Relaxed structures: HfIrCoAl

One point defect at a time was put into HfIrCoAl: Al vacancy; Co-on-Hf antisite; Ir vacancy. The perfect cell has 32 atoms. Its lattice was held, and the atoms relaxed.

HfIrCoAl (F-43m), spin-polarized, relaxed in r2SCAN:
{"group": "F-43m", "cell": {"a": 6.19}, "sites": [["Al", "4b", 0, 0, 0.5], ["Co", "4d", 0.25, 0.25, 0.75], ["Hf", "4a", 0, 0, 0], ["Ir", "4c", 0.25, 0.25, 0.25]]}

A neutral Al vacancy in HfIrCoAl (F-43m), 32-atom cell, spin-polarized, relaxed in r2SCAN:
{"group": "F-43m", "cell": {"a": 12.379}, "sites": [["Al", "4c", 0.25, 0.25, 0.25], ["Al", "24f", 0, 0, 0.2499], ["Co", "16e", 0.1232, 0.1232, 0.6232], ["Co", "16e", 0.1267, 0.1267, 0.1267], ["Hf", "4a", 0, 0, 0], ["Hf", "4b", 0, 0, 0.5], ["Hf", "24g", 0.0041, 0.25, 0.75], ["Ir", "16e", 0.1229, 0.1229, 0.8771], ["Ir", "16e", 0.1255, 0.1255, 0.3745]]}

A neutral Al vacancy in HfIrCoAl (F-43m), 32-atom cell, spin-polarized, relaxed in PBEsol:
{"group": "F-43m", "cell": {"a": 12.296}, "sites": [["Al", "4c", 0.25, 0.25, 0.25], ["Al", "24f", 0, 0, 0.2502], ["Co", "16e", 0.1229, 0.1229, 0.6229], ["Co", "16e", 0.1267, 0.1267, 0.1267], ["Hf", "4a", 0, 0, 0], ["Hf", "4b", 0, 0, 0.5], ["Hf", "24g", 0.0042, 0.25, 0.75], ["Ir", "16e", 0.1233, 0.1233, 0.8767], ["Ir", "16e", 0.1256, 0.1256, 0.3744]]}

A neutral Co-on-Hf antisite in HfIrCoAl (F-43m), 32-atom cell, spin-polarized, relaxed in r2SCAN:
{"group": "F-43m", "cell": {"a": 12.379}, "sites": [["Al", "4c", 0.25, 0.25, 0.25], ["Al", "4d", 0.25, 0.25, 0.75], ["Al", "24f", 0, 0, 0.2499], ["Co", "4a", 0, 0, 0], ["Co", "16e", 0.1172, 0.1172, 0.1172], ["Co", "16e", 0.1244, 0.1244, 0.6244], ["Hf", "4b", 0, 0, 0.5], ["Hf", "24g", 0.0002, 0.25, 0.75], ["Ir", "16e", 0.1216, 0.1216, 0.8784], ["Ir", "16e", 0.1252, 0.1252, 0.3748]]}

A neutral Co-on-Hf antisite in HfIrCoAl (F-43m), 32-atom cell, spin-polarized, relaxed in PBEsol:
{"group": "F-43m", "cell": {"a": 12.296}, "sites": [["Al", "4c", 0.25, 0.25, 0.25], ["Al", "4d", 0.25, 0.25, 0.75], ["Al", "24f", 0, 0, 0.2467], ["Co", "4a", 0, 0, 0], ["Co", "16e", 0.1202, 0.1202, 0.1202], ["Co", "16e", 0.1239, 0.1239, 0.6239], ["Hf", "4b", 0, 0, 0.5], ["Hf", "24g", 0.0009, 0.25, 0.75], ["Ir", "16e", 0.1209, 0.1209, 0.8791], ["Ir", "16e", 0.1249, 0.1249, 0.3751]]}

A neutral Ir vacancy in HfIrCoAl (F-43m), 32-atom cell, spin-polarized, relaxed in r2SCAN:
{"group": "F-43m", "cell": {"a": 12.379}, "sites": [["Al", "16e", 0.1264, 0.1264, 0.8736], ["Al", "16e", 0.1269, 0.1269, 0.3731], ["Co", "4c", 0.25, 0.25, 0.25], ["Co", "4d", 0.25, 0.25, 0.75], ["Co", "24f", 0, 0, 0.2529], ["Hf", "16e", 0.1165, 0.1165, 0.1165], ["Hf", "16e", 0.1246, 0.1246, 0.6246], ["Ir", "4b", 0, 0, 0.5], ["Ir", "24g", 0.0018, 0.25, 0.25]]}

A neutral Ir vacancy in HfIrCoAl (F-43m), 32-atom cell, spin-polarized, relaxed in PBEsol:
{"group": "F-43m", "cell": {"a": 12.296}, "sites": [["Al", "16e", 0.1259, 0.1259, 0.8741], ["Al", "16e", 0.1266, 0.1266, 0.3734], ["Co", "4c", 0.25, 0.25, 0.25], ["Co", "4d", 0.25, 0.25, 0.75], ["Co", "24f", 0, 0, 0.2529], ["Hf", "16e", 0.1165, 0.1165, 0.1165], ["Hf", "16e", 0.1247, 0.1247, 0.6247], ["Ir", "4b", 0, 0, 0.5], ["Ir", "24g", 0.0022, 0.25, 0.25]]}
